Orthorhombic YCoSn2 from first principles

This crystal was built from YNiIn2 (Cmcm) by replacing Ni by Co, then replacing In by Sn.

The DFT code relaxed the cell in r2SCAN, with the DFT code's soft PAW datasets, plane waves to 500 eV, Gaussian smearing of 0.1 eV. A copy was also relaxed with the hybrid HSE06, PBEsol and the machine-learned potential MACE-MPA-0.

Computing times, on virtual CPUs of a shared AMD EPYC server
Method | k-points | One run
r2SCAN | 10×10×5 | 1.7 min on 1 CPU
PBEsol | 10×10×5 | 70 s on 1 CPU
r2SCAN (second run) | 10×10×5 | 81 s on 1 CPU
HSE06 | 8×8×4 | 66 s on 6 CPUs
MACE-MPA-0 | n/a | under 1 s on 1 CPU
One run is the wall time to compute the 8-atom cell from scratch, at fixed geometry with those k-points, plus any analysis of its bands, orbitals and charges, which differs between methods.

The properties listed below are for a state with no moment on Co. HSE06 tends to make a metal's bands too wide and its moments too large, so a GGA is often nearer to measurement. The density of states is a broadened average over interpolated bands, and can be 20% or more from the value at the Fermi level itself.

The crystal is orthorhombic (Cmcm). Its primitive cell in POSCAR format:
YCoSn2
1.0
2.1174 -5.3844 0
2.1174 5.3844 0
0 0 7.1953
Co Y Sn
2 2 4
Direct
0.2047 0.7953 0.25
0.7953 0.2047 0.75
0.934 0.066 0.25
0.066 0.934 0.75
0.6459 0.3541 0.0456
0.3541 0.6459 0.9544
0.3541 0.6459 0.5456
0.6459 0.3541 0.4544

At 0 K, r2SCAN finds no imaginary vibration at the zone centre.

Property | r2SCAN | HSE06 | PBEsol | MACE-MPA-0
Formation energy (eV/atom) | −0.412 | −0.369 | −0.535 | −0.467
Volume per atom (Å³) | 20.51 | 20.17 | 20.01 | 20.81
Bulk modulus (GPa) | n/a | n/a | 98 | 90
Density of states at E_F (states/eV per atom) | 0.46 | 0.33 | 0.51 | n/a
Shear modulus (GPa) | n/a | n/a | 44 | 40
Debye temperature from elasticity (K) | n/a | n/a | 288 | 276
Highest phonon at Γ (cm⁻¹) | 205 | 217 | 209 | 193

It has no band gap in r2SCAN. It has none in HSE06 either.